Relaxed structures: RbKZn2P2

In RbKZn2P2, every K atom was replaced by Na or Cs. Each began in the structure of RbKZn2P2, and the atoms and the lattice relaxed within its symmetry.

RbKZn2P2 (P-3m1), relaxed in optB86b-vdW (VASP):
{"group": "P-3m1", "cell": {"a": 4.09, "c": 10.348}, "sites": [["K", "1b", 0, 0, 0.5], ["P", "2d", "1/3", "2/3", 0.7417], ["Rb", "1a", 0, 0, 0], ["Zn", "2d", "1/3", "2/3", 0.2591]]}

RbKZn2P2 (P-3m1), relaxed in r2SCANh+SOC (our DFT code):
{"group": "P-3m1", "cell": {"a": 4.073, "c": 10.497}, "sites": [["K", "1b", 0, 0, 0.5], ["P", "2d", "1/3", "2/3", 0.7415], ["Rb", "1a", 0, 0, 0], ["Zn", "2d", "1/3", "2/3", 0.2591]]}

RbNaZn2P2 (P-3m1), relaxed in r2SCAN+rVV10 (our DFT code):
{"group": "P-3m1", "cell": {"a": 4.036, "c": 9.553}, "sites": [["Na", "1b", 0, 0, 0.5], ["P", "2d", "1/3", "2/3", 0.7203], ["Rb", "1a", 0, 0, 0], ["Zn", "2d", "1/3", "2/3", 0.2863]]}

RbNaZn2P2 (P-3m1), relaxed in r2SCANh+SOC (our DFT code):
{"group": "P-3m1", "cell": {"a": 4.048, "c": 9.667}, "sites": [["Na", "1b", 0, 0, 0.5], ["P", "2d", "1/3", "2/3", 0.7206], ["Rb", "1a", 0, 0, 0], ["Zn", "2d", "1/3", "2/3", 0.2857]]}

RbCsZn2P2 (P-3m1), relaxed in optB86b-vdW (VASP):
{"group": "P-3m1", "cell": {"a": 4.105, "c": 11.094}, "sites": [["Cs", "1b", 0, 0, 0.5], ["P", "2d", "1/3", "2/3", 0.7588], ["Rb", "1a", 0, 0, 0], ["Zn", "2d", "1/3", "2/3", 0.241]]}

RbCsZn2P2 (P-3m1), relaxed in r2SCAN+rVV10 (our DFT code):
{"group": "P-3m1", "cell": {"a": 4.071, "c": 11.158}, "sites": [["Cs", "1b", 0, 0, 0.5], ["P", "2d", "1/3", "2/3", 0.7592], ["Rb", "1a", 0, 0, 0], ["Zn", "2d", "1/3", "2/3", 0.2405]]}

RbCsZn2P2 (P-3m1), relaxed in r2SCANh+SOC (our DFT code):
{"group": "P-3m1", "cell": {"a": 4.09, "c": 11.265}, "sites": [["Cs", "1b", 0, 0, 0.5], ["P", "2d", "1/3", "2/3", 0.7591], ["Rb", "1a", 0, 0, 0], ["Zn", "2d", "1/3", "2/3", 0.2406]]}
